Relaxed structures: Fe3C2

Biaxial strain was applied to Fe3C2 in the (001) plane. Positive strain is tensile. The atoms and the rest of the lattice relaxed, so that the only stress is the imposed one.

Fe3C2 (I4/mmm), +0.5% biaxial strain in the (001) plane, spin-polarized, relaxed in PBE (VASP):
{"group": "I4/mmm", "cell": {"a": 2.828, "c": 11.578}, "sites": [["C", "4e", 0, 0, 0.161], ["Fe", "2a", 0, 0, 0], ["Fe", "4e", 0, 0, 0.3269]]}

Fe3C2 (I4/mmm), +1% biaxial strain in the (001) plane, spin-polarized, relaxed in PBE (VASP):
{"group": "I4/mmm", "cell": {"a": 2.842, "c": 11.547}, "sites": [["C", "4e", 0, 0, 0.1612], ["Fe", "2a", 0, 0, 0], ["Fe", "4e", 0, 0, 0.327]]}

Fe3C2 (I4/mmm), +1.5% biaxial strain in the (001) plane, spin-polarized, relaxed in PBE (VASP):
{"group": "I4/mmm", "cell": {"a": 2.856, "c": 11.518}, "sites": [["C", "4e", 0, 0, 0.1614], ["Fe", "2a", 0, 0, 0], ["Fe", "4e", 0, 0, 0.327]]}

Fe3C2 (I4/mmm), +1.5% biaxial strain in the (001) plane, other dimensions held, spin-polarized, relaxed in PBE (VASP):
{"group": "I4/mmm", "cell": {"a": 2.856, "c": 11.609}, "sites": [["C", "4e", 0, 0, 0.1609], ["Fe", "2a", 0, 0, 0], ["Fe", "4e", 0, 0, 0.3261]]}
